Computed properties of Ge2Mo3C3Sn2 (P3m1)

Ge2Mo3C3Sn2 was built from Ge2Si3C3Sn2 (P3m1; itself made from SiC by substitution) by replacing Si by Mo.

How was it computed?
We optimised the atoms and lattice with plane-wave rev-vdW-DF2 in Quantum ESPRESSO, keeping the symmetry. We then ran SCAN (GPAW) on the result. For comparison we relaxed it with LDA (GPAW).

Computing times, on virtual CPUs of a shared server
Method | k-points | One run
rev-vdW-DF2 (Quantum ESPRESSO) | 10×10×2 | not given
LDA (GPAW) | 10×10×2 | 3.2 min on 2 CPUs
SCAN (GPAW) | 10×10×2 | 12 min on 8 CPUs
One run is the wall time to compute the 10-atom cell from scratch, at fixed geometry with those k-points, plus any analysis of its bands, orbitals and charges, which differs between methods.

A machine-learned potential finds that this structure, once disturbed, distorts and gains at least 63 meV per atom. The density of states is a broadened average over interpolated bands, and can be 20% or more from the value at the Fermi level itself. The formation energy's elemental references include diamond-cubic C.

Where are the atoms?
data_Ge2Mo3C3Sn2
_symmetry_space_group_name_H-M 'P3m1'
_symmetry_Int_Tables_number 156
_cell_length_a 3.341
_cell_length_b 3.341
_cell_length_c 18.187
_cell_angle_alpha 90
_cell_angle_beta 90
_cell_angle_gamma 120
loop_
_atom_site_label
_atom_site_fract_x
_atom_site_fract_y
_atom_site_fract_z
C1 0.6667 0.3333 0.412
C2 0 0 0.532
C3 0.3333 0.6667 0.6734
Mo1 0 0 0.4113
Mo2 0.6667 0.3333 0.2942
Mo3 0.3333 0.6667 0.5668
Ge1 0 0 0.8888
Ge2 0.3333 0.6667 0.1946
Sn1 0 0 0.7346
Sn2 0.3333 0.6667 0.0423

What is known of its stability?
In rev-vdW-DF2 it is unstable against its elements.

What does the calculation predict?
Method | Formation energy (eV/atom) | Volume per atom (Å³) | Density of states at E_F (states/eV per atom)
rev-vdW-DF2 | 0.473 | 17.58 | 0.53
SCAN | n/a | n/a | 0.47
LDA | n/a | 16.63 | 0.50

It has no band gap in rev-vdW-DF2.